Relaxed structures: TiV2NbO8

Shear strain was applied to TiV2NbO8 between [001] and [100]. The strain is the decrease of the right angle between them, in hundredths of a radian. Indices refer to the conventional cell of the ordered crystal (Cmm2). On the tetragonal axes of the simpler crystal in which Ti and Nb aren't told apart, [001] is of the type <001> and [100] is of the type <110>. Only the atoms relaxed in the strained cells.

TiV2NbO8 (Cmm2), spin-polarized, relaxed in PBE (GPAW):
{"group": "Cmm2", "cell": {"a": 6.573, "b": 6.624, "c": 5.937}, "sites": [["Nb", "2a", 0, 0, 0.5101], ["O", "4d", 0.1955, 0.5, 0.4971], ["O", "4d", 0.202, 0.5, 0.9914], ["O", "4e", 0, 0.1992, 0.2465], ["O", "4e", 0, 0.2032, 0.7452], ["Ti", "2b", 0, 0.5, 0.2549], ["V", "2a", 0, 0, 0.0053], ["V", "2b", 0, 0.5, 0.7693]]}

TiV2NbO8 (Cmm2), +1.5% shear strain between [001] and [100], spin-polarized, relaxed in PBE (GPAW):
{"group": "Cm", "cell": {"a": 6.573, "b": 6.624, "c": 5.937, "beta": 90.86}, "sites": [["Nb", "2a", 0.5, 0.5, 0.4898], ["O", "2a", 0.1952, 0.5, 0.5042], ["O", "2a", 0.2022, 0.5, 0.0103], ["O", "2a", 0.2983, 0, 0.0071], ["O", "2a", 0.3042, 0, 0.5017], ["O", "4b", 0.0001, 0.1992, 0.7535], ["O", "4b", 0.4999, 0.2967, 0.2548], ["Ti", "2a", 0.0009, 0.5, 0.745], ["V", "2a", 0.0001, 0.5, 0.2305], ["V", "2a", 0.4992, 0.5, 0.9947]]}

TiV2NbO8 (Cmm2), +3% shear strain between [001] and [100], spin-polarized, relaxed in PBE (GPAW) (doubtful):
{"group": "Cm", "cell": {"a": 6.574, "b": 6.624, "c": 5.937, "beta": 91.72}, "sites": [["Nb", "2a", 0.0004, 0, 0.4898], ["O", "2a", 0.1949, 0.5, 0.5053], ["O", "2a", 0.2022, 0.5, 0.0119], ["O", "2a", 0.2981, 0, 0.0062], ["O", "2a", 0.3039, 0, 0.5004], ["O", "4b", 0.0002, 0.1992, 0.7535], ["O", "4b", 0.4996, 0.2966, 0.2551], ["Ti", "2a", 0.0021, 0.5, 0.7443], ["V", "2a", 0.0003, 0.5, 0.23], ["V", "2a", 0.4985, 0.5, 0.9948]]}

TiV2NbO8 (Cmm2), +4.5% shear strain between [001] and [100], spin-polarized, relaxed in PBE (GPAW):
{"group": "Cm", "cell": {"a": 6.575, "b": 6.624, "c": 5.938, "beta": 92.58}, "sites": [["Nb", "2a", 0.0031, 0, 0.49], ["O", "2a", 0.1943, 0.5, 0.5063], ["O", "2a", 0.2009, 0.5, 0.0122], ["O", "2a", 0.2961, 0, 0.0072], ["O", "2a", 0.3032, 0, 0.4998], ["O", "4b", 0.4983, 0.2967, 0.2551], ["O", "4b", 0.4996, 0.3006, 0.7533], ["Ti", "2a", 0.0074, 0.5, 0.7433], ["V", "2a", 0.4994, 0.5, 0.9947], ["V", "2a", 0.4996, 0, 0.2298]]}
